Tetragonal Rb2TiBrCl5 from first principles

This crystal was modelled from Rb2TiBr6 (Fm-3m) by replacing 83.3% of the Br by Cl in an ordered pattern.

Structure relaxed by HSE06 in the program VASP. Relaxed separately: r2SCAN (VASP) and the machine-learned potential PET-OMat-S+D3(BJ).

Computing times, on virtual CPUs of a shared AMD EPYC server
Method | k-points | One run
HSE06 (VASP) | 2×2×2 | not given
r2SCAN (VASP) | 4×4×4 | not given
rSCAN (Quantum ESPRESSO) | 4×4×4 | 5.3 min on 2 CPUs
DD-r2SCANH (VASP) | 3×3×3 | not given
PET-OMat-S+D3(BJ) | n/a | under 1 s on 1 CPU
One run is the wall time to compute the 9-atom cell from scratch, at fixed geometry with those k-points, plus any analysis of its bands, orbitals and charges, which differs between methods. One run of DD-r2SCANH (VASP) leaves out the run for its permittivity. Semilocal runs correct the energies, forces and stresses of HSE06 (VASP) for a coarse k-mesh, and a single run's time leaves them out.

The formation energy's elemental references include the Br2 molecule. The HSE06 k-mesh is coarse, which can put its gap about 0.05 eV off.

Band gap (eV): HSE06 gives 3.18, r2SCAN gives 2.12
Formation energy (eV/atom): HSE06 gives −1.902, r2SCAN gives −2.061, PET-OMat-S+D3(BJ) gives −2.051
Volume per atom (Å³): HSE06 gives 29.91, r2SCAN gives 28.57, PET-OMat-S+D3(BJ) gives 28.17
Bulk modulus (GPa): HSE06 gives 11, r2SCAN gives 15, PET-OMat-S+D3(BJ) gives 15
Shear modulus (GPa): HSE06 gives 6, r2SCAN gives 8, PET-OMat-S+D3(BJ) gives 7
Debye temperature from elasticity (K): HSE06 gives 151, r2SCAN gives 175, PET-OMat-S+D3(BJ) gives 166

In HSE06 the gap is nearly direct; the valence edge is mainly Br p and Cl p; the conduction edge is mainly Ti d. The hybrid DD-r2SCANH in the program VASP disagrees on the band gap, giving 4.63 eV.

At 0 K, PBEsol in the program GPAW finds no imaginary vibration at the zone centre.

The crystal is tetragonal (I4mm). Its primitive cell in extended XYZ format, in Å:
9
Lattice="0 5.1185 5.1377 5.1185 0 5.1377 5.1185 5.1185 0" pbc="T T T"
Ti 5.119 5.119 10.232
Cl 2.335 5.119 5.127
Cl 7.902 5.119 5.127
Cl 5.119 2.335 5.127
Cl 5.119 7.902 5.127
Cl 5.119 5.119 7.9
Br 5.119 5.119 2.489
Rb 2.559 2.559 2.554
Rb 7.678 7.678 7.692